Tetragonal AuIn2Sn2 from first principles

This crystal was built from AgIn2Sn2 (Fmm2; itself made from In by substitution) by replacing Ag by Au.

Method
The geometry is from PBEsol (VASP, 450 eV cutoff) under symmetry constraints. Values from the machine-learned potential PET-OMAD-S and TPSS (VASP) follow a separate relaxation.

Computing times, on virtual CPUs of a shared Intel Xeon server
Method | k-points | One run
PBEsol (VASP) | 12×12×12 | 3.5 min on 2 CPUs
TPSS (VASP) | 12×12×12 | 2.6 min on 6 CPUs
PET-OMAD-S | n/a | under 1 s on 1 CPU
One run is the wall time to compute the 5-atom cell from scratch, at fixed geometry with those k-points, plus any analysis of its bands, orbitals and charges, which differs between methods.

The cell's proportions changed by 54% as it relaxed. The density of states is a broadened average over interpolated bands, and can be 20% or more from the value at the Fermi level itself.

Structure
The crystal is tetragonal (I4mm). Its primitive cell in extended XYZ format, in Å:
5
Lattice="2.3442 2.3443 0 -2.3442 2.3443 0 2.3442 0 10.8573" pbc="T T T"
Au 0 2.344 6.543
In 2.344 2.344 8.35
In 0 2.344 2.241
Sn 0 2.344 10.739
Sn 2.344 2.344 4.698

Properties
Property | Method and value
Formation energy (eV/atom) | PBEsol gives −0.051, PET-OMAD-S gives −0.052, TPSS gives −0.069
Volume per atom (Å³) | PBEsol gives 23.87, PET-OMAD-S gives 23.80, TPSS gives 24.44
Density of states at E_F (states/eV per atom) | PBEsol gives 0.45, TPSS gives 0.46
Highest phonon at Γ (cm⁻¹) | PET-OMAD-S gives 116

It has no band gap in PBEsol.

Stability
At 0 K, local-orbital PBEsol in the program SIESTA finds no imaginary vibration at the zone centre, though PET-OMAD-S finds almost no stiffness against one strain.